Relaxed structures: Ga4P3Sb

One point defect at a time was put into Ga4P3Sb: P vacancy (site 2 of 3); Ga-on-P antisite (site 2 of 3). The perfect cell has 32 atoms. Its lattice was held, and the atoms relaxed.

A neutral P vacancy (site 2 of 3) in Ga4P3Sb (R3m), 32-atom cell, spin-polarized, relaxed in r2SCAN (VASP):
{"group": "R3m", "cell": {"a": 7.944, "c": 39.05}, "sites": [["Ga", "3a", 0, 0, 0.007], ["Ga", "3a", 0, 0, 0.2419], ["Ga", "3a", 0, 0, 0.4971], ["Ga", "3a", 0, 0, 0.7693], ["Ga", "9b", 0.0051, 0.5026, 0.4938], ["Ga", "9b", 0.1673, 0.3346, 0.576], ["Ga", "9b", 0.1691, 0.3382, 0.3426], ["Ga", "9b", 0.1693, 0.3387, 0.0846], ["P", "3a", 0, 0, 0.0665], ["P", "3a", 0, 0, 0.5578], ["P", "9b", 0.0031, 0.5015, 0.5559], ["P", "9b", 0.1674, 0.3347, 0.1449], ["P", "9b", 0.1726, 0.3453, 0.4025], ["Sb", "3a", 0, 0, 0.3133], ["Sb", "9b", 0.0014, 0.5007, 0.3112]]}

A neutral P vacancy (site 2 of 3) in Ga4P3Sb (R3m), 32-atom cell, spin-polarized, relaxed in PBEsol (VASP):
{"group": "R3m", "cell": {"a": 7.925, "c": 38.929}, "sites": [["Ga", "3a", 0, 0, 0.0073], ["Ga", "3a", 0, 0, 0.2413], ["Ga", "3a", 0, 0, 0.4967], ["Ga", "3a", 0, 0, 0.7708], ["Ga", "9b", 0.0103, 0.5052, 0.4933], ["Ga", "9b", 0.1674, 0.3348, 0.5756], ["Ga", "9b", 0.169, 0.338, 0.3431], ["Ga", "9b", 0.1697, 0.3394, 0.0847], ["P", "3a", 0, 0, 0.0669], ["P", "3a", 0, 0, 0.5577], ["P", "9b", 0.0036, 0.5018, 0.5555], ["P", "9b", 0.1671, 0.3342, 0.145], ["P", "9b", 0.1736, 0.3472, 0.4031], ["Sb", "3a", 0, 0, 0.313], ["Sb", "9b", 0.0018, 0.5009, 0.311]]}

A neutral Ga-on-P antisite (site 2 of 3) in Ga4P3Sb (R3m), 32-atom cell, spin-polarized, relaxed in r2SCAN (VASP):
{"group": "R3m", "cell": {"a": 7.944, "c": 39.05}, "sites": [["Ga", "3a", 0, 0, 0.0071], ["Ga", "3a", 0, 0, 0.2446], ["Ga", "3a", 0, 0, 0.4977], ["Ga", "3a", 0, 0, 0.7515], ["Ga", "3a", 0, 0, 0.8116], ["Ga", "9b", 0.0029, 0.5015, 0.0068], ["Ga", "9b", 0.1669, 0.3339, 0.5769], ["Ga", "9b", 0.1674, 0.3348, 0.0854], ["Ga", "9b", 0.1682, 0.3364, 0.8322], ["P", "3a", 0, 0, 0.0667], ["P", "3a", 0, 0, 0.5585], ["P", "9b", 0.0006, 0.5003, 0.8127], ["P", "9b", 0.0014, 0.5007, 0.0657], ["P", "9b", 0.1684, 0.3369, 0.8925], ["Sb", "3a", 0, 0, 0.311], ["Sb", "9b", 0.0005, 0.5002, 0.3115]]}

A neutral Ga-on-P antisite (site 2 of 3) in Ga4P3Sb (R3m), 32-atom cell, spin-polarized, relaxed in PBEsol (VASP):
{"group": "R3m", "cell": {"a": 7.925, "c": 38.929}, "sites": [["Ga", "3a", 0, 0, 0.0073], ["Ga", "3a", 0, 0, 0.2446], ["Ga", "3a", 0, 0, 0.4976], ["Ga", "3a", 0, 0, 0.7519], ["Ga", "3a", 0, 0, 0.8123], ["Ga", "9b", 0.0025, 0.5012, 0.007], ["Ga", "9b", 0.167, 0.3341, 0.5767], ["Ga", "9b", 0.1675, 0.3349, 0.0855], ["Ga", "9b", 0.1681, 0.3362, 0.8319], ["P", "3a", 0, 0, 0.0669], ["P", "3a", 0, 0, 0.5584], ["P", "9b", 0.0008, 0.5004, 0.066], ["P", "9b", 0.0009, 0.5004, 0.8127], ["P", "9b", 0.1686, 0.3372, 0.8924], ["Sb", "3a", 0, 0, 0.311], ["Sb", "9b", 0.0004, 0.5002, 0.3113]]}
